Monoclinic ZnCd5S4Se2 from first principles

ZnCd5S4Se2 was derived from MgCd5S4Te2 (Cm; itself made from CdS by substitution) by replacing Te by Se, then replacing Mg by Zn.

r2SCAN: meta-GGA DFT (our DFT code), gave the structure
G0W0@r2SCAN: many-body GW (VASP), at the r2SCAN geometry
PBEsol: plane-wave DFT (our DFT code), relaxed for itself

Computing times, on virtual CPUs of a shared AMD EPYC server
Method | k-points | One run
r2SCAN (our DFT code) | 7×7×3 | 5.1 min on 1 CPU
PBEsol (our DFT code) | 7×7×3 | 2.3 min on 1 CPU
r2SCAN+D4 (our DFT code) | 7×7×3 | 2 min on 2 CPUs
HLE17 (VASP) | 7×7×3 | not given
HISS (our DFT code) | 4×4×2 | 2.5 min on 2 CPUs
HSE06 (our DFT code) | 4×4×2 | 2.2 min on 2 CPUs
G0W0@r2SCAN (VASP) | 3×3×1 | not given
evGW0@PBEsol (VASP) | 3×3×1 | not given
One run is the wall time to compute the 12-atom cell from scratch, at fixed geometry with those k-points, plus any analysis of its bands, orbitals and charges, which differs between methods.

The G0W0@r2SCAN gap is rough, as its basis and k-mesh aren't fully converged. The formation energy's elemental references include the S8 molecule.

The crystal is monoclinic (Cm). Its primitive cell in extended XYZ format, in Å:
12
Lattice="0 -4.1398 0 -7.6968 2.0699 0.014 2.6129 0 -9.5945" pbc="T T T"
Zn -0.623 -2.07 -1.11
S -1.74 0 -1.672
S -1.665 -2.07 -8.666
S -3.559 -2.07 -4.925
S -0.048 0 -5.457
Cd -4.033 0 -0.514
Cd 0.134 -2.07 -6.899
Cd -3.895 -2.07 -7.465
Cd -5.837 -2.07 -3.783
Cd -2.256 0 -4.181
Se -6.1 0 -2.184
Se -5.312 0 -8.26

Property | Method and value
Band gap (eV) | r2SCAN gives 1.42, G0W0@r2SCAN gives 2.02, PBEsol gives 0.87
Formation energy (eV/atom) | r2SCAN gives −0.811, PBEsol gives −0.628
Volume per atom (Å³) | r2SCAN gives 25.46, PBEsol gives 24.81
Mean static permittivity | r2SCAN gives 9.3
Bulk modulus (GPa) | PBEsol gives 60

In r2SCAN the gap is direct; the valence edge is mainly Se p and S p; the conduction edge is mainly Cd s and S s. The self-consistent evGW0@PBEsol in the program VASP gives a band gap of 1.83 eV.

At 0 K, r2SCAN finds no imaginary vibration at the zone centre.